Relaxed structures: MnTe2S6

One point defect at a time was put into MnTe2S6: Te vacancy; Mn-on-Te antisite; Te interstitial. The perfect cell has 27 atoms. Its lattice was held, and the atoms relaxed.

MnTe2S6 (C2/m), spin-polarized, relaxed in rVV10:
{"group": "C2/m", "cell": {"a": 11.673, "b": 3.681, "c": 10.675, "beta": 113.76}, "sites": [["Mn", "2a", 0, 0, 0], ["S", "4i", 0.0236, 0, 0.7939], ["S", "4i", 0.149, 0.5, 0.0749], ["S", "4i", 0.1623, 0.5, 0.6013], ["Te", "4i", 0.1601, 0.5, 0.321]]}

A neutral Te vacancy in MnTe2S6 (C2/m), 27-atom cell, spin-polarized, relaxed in r2SCAN+rVV10:
26
Lattice="5.8752 -5.4318 0.2321 5.8752 5.4318 0.2321 -4.7613 0 9.5292" pbc="T T T"
Mn 5.819 -1.693 0.289
Mn 5.819 1.693 0.289
S 7.256 -3.553 0.967
S 7.256 3.553 0.967
S 7.205 0 1.247
S 4.593 -1.868 2.217
S 4.593 1.868 2.217
S 10.559 0 2.398
Te 6.23 -3.646 3.36
Te 6.105 0 3.425
Te 6.23 3.646 3.36
S 1.977 0 3.89
S 7.855 -1.755 4.138
S 7.855 1.755 4.138
S 4.925 -3.322 5.8
S 4.925 3.322 5.8
S 5.281 0 6.301
Te 0.806 -3.442 6.535
Te 0.806 3.442 6.535
S -3.43 0 7.566
S 2.309 -1.01 7.889
S 2.309 1.01 7.889
S -0.172 -3.518 8.881
S -0.172 3.518 8.881
S -0.423 0 9.33
Mn -4.668 0 9.442

A neutral Te vacancy in MnTe2S6 (C2/m), 27-atom cell, spin-polarized, relaxed in rVV10:
26
Lattice="5.8315 -5.5211 0.2448 5.8315 5.5211 0.2448 -4.7072 0 9.5813" pbc="T T T"
Mn 5.736 -1.714 0.281
Mn 5.736 1.714 0.281
S 7.23 -3.59 0.934
S 7.23 3.59 0.934
S 7.16 0 1.225
S 4.538 -1.905 2.235
S 4.538 1.905 2.235
S 10.498 0 2.425
Te 0.399 -1.8 3.143
Te 0.399 1.8 3.143
Te 6.094 0 3.47
S 2.052 0 3.934
S 7.874 -1.77 4.222
S 7.874 1.77 4.222
S 4.852 -3.445 5.881
S 4.852 3.445 5.881
S 5.182 0 6.333
Te 0.769 -3.467 6.566
Te 0.769 3.467 6.566
S -3.315 0 7.636
S 2.281 -1.03 7.927
S 2.281 1.03 7.927
S -0.176 -3.595 8.981
S -0.176 3.595 8.981
S -0.46 0 9.418
Mn -4.561 0 9.47

A neutral Mn-on-Te antisite in MnTe2S6 (C2/m), 27-atom cell, spin-polarized, relaxed in r2SCAN+rVV10:
27
Lattice="5.8752 -5.4318 0.2321 5.8752 5.4318 0.2321 -4.7613 0 9.5292" pbc="T T T"
Mn 0.013 0 0.003
S 7.238 0 1.004
S 7.244 -3.657 1.089
S 7.244 3.657 1.089
S 4.628 -1.814 2.148
S 4.628 1.814 2.148
S 10.494 0 2.411
Te 6.225 0 3.346
Te 6.162 -3.608 3.389
Te 6.162 3.608 3.389
S 7.878 -1.816 4.094
S 7.878 1.816 4.094
S 1.838 0 4.376
S -0.729 -1.676 5.95
S -0.729 1.676 5.95
S 5.015 0 6.052
Te 0.81 -3.587 6.624
Te 0.81 3.587 6.624
Mn 0.766 0 6.678
S 2.229 -1.604 7.644
S -3.467 0 7.635
S 2.229 1.604 7.644
S -0.216 0 8.838
S -0.232 -3.618 8.9
S -0.232 3.618 8.9
Mn 1.105 -1.777 9.713
Mn 1.105 1.777 9.713

A neutral Mn-on-Te antisite in MnTe2S6 (C2/m), 27-atom cell, spin-polarized, relaxed in rVV10:
27
Lattice="5.8315 -5.5211 0.2448 5.8315 5.5211 0.2448 -4.7072 0 9.5813" pbc="T T T"
S 7.217 0 0.962
S 7.218 -3.703 1.052
S 7.218 3.703 1.052
S 4.598 -1.829 2.199
S 4.598 1.829 2.199
S 10.419 0 2.463
Te 6.166 -3.676 3.445
Te 6.218 0 3.403
Te 6.166 3.676 3.445
S 2.073 -3.658 3.987
S 2.073 3.658 3.987
S 1.893 0 4.481
S -0.763 -1.654 5.944
S -0.763 1.654 5.944
S 4.912 0 5.984
Te 0.782 -3.637 6.654
Mn 0.75 0 6.713
Te 0.782 3.637 6.654
S -3.437 0 7.637
S 2.221 -1.633 7.675
S 2.221 1.633 7.675
S -0.222 0 8.903
S -0.255 -3.673 9.004
S -0.255 3.673 9.004
Mn -4.697 0 9.58
Mn 1.108 -1.796 9.776
Mn 1.108 1.796 9.776

A neutral Te interstitial in MnTe2S6 (C2/m), 27-atom cell, spin-polarized, relaxed in r2SCAN+rVV10:
28
Lattice="5.8752 -5.4318 0.2321 5.8752 5.4318 0.2321 -4.7613 0 9.5292" pbc="T T T"
Mn 5.82 -1.758 0.245
Mn 5.815 1.787 0.323
S 7.3 -3.414 1.006
S 7.204 0.015 1.079
S 7.297 3.488 1.064
S 4.662 -1.915 2.269
S 4.624 2.007 2.264
S 10.515 0.047 2.4
S 2.454 -0.059 3.019
Te 6.183 -3.615 3.15
Te 6.266 3.61 3.272
Te 6.346 0.022 3.452
S 7.902 1.814 4.149
S 7.907 -1.68 4.172
Te 2.936 1.122 5.033
S 4.915 -3.612 6.092
S 5.021 -0.171 6.128
S 4.899 3.574 6.103
Te 0.74 -3.496 6.733
Te 0.544 0.113 6.732
Te 0.846 3.63 6.758
S -3.494 -0.033 7.589
S 2.283 -1.785 7.83
S 2.292 1.667 7.967
S -0.34 -3.505 8.928
S -0.308 3.5 8.918
S -0.39 0.026 9.158
Mn 6.988 -0.002 9.962

A neutral Te interstitial in MnTe2S6 (C2/m), 27-atom cell, spin-polarized, relaxed in rVV10:
28
Lattice="5.8315 -5.5211 0.2448 5.8315 5.5211 0.2448 -4.7072 0 9.5813" pbc="T T T"
Mn 5.765 -1.799 0.259
Mn 5.754 1.821 0.35
S 7.182 -3.592 0.983
S 7.169 3.668 1.05
S 7.162 0.019 1.091
S 4.591 -1.927 2.286
S 4.503 2.046 2.26
S 10.362 0.078 2.406
S 2.384 -0.093 3.039
Te 6.087 -3.682 3.25
Te 6.112 3.691 3.359
Te 6.275 0.036 3.467
S 2.024 -3.615 3.928
S 7.864 -1.693 4.192
Te 2.892 1.106 5.088
S 4.896 -3.594 6.118
S 4.864 3.541 6.121
S 5.072 -0.192 6.191
Te 0.817 -3.595 6.719
Te 0.985 3.698 6.713
Te 0.619 0.121 6.806
S -3.354 -0.018 7.686
S 2.318 -1.786 7.899
S 2.358 1.605 8.099
S -0.276 -3.682 9
S -0.211 3.685 8.977
S -0.398 0.031 9.278
Mn 6.958 -0.001 10.029
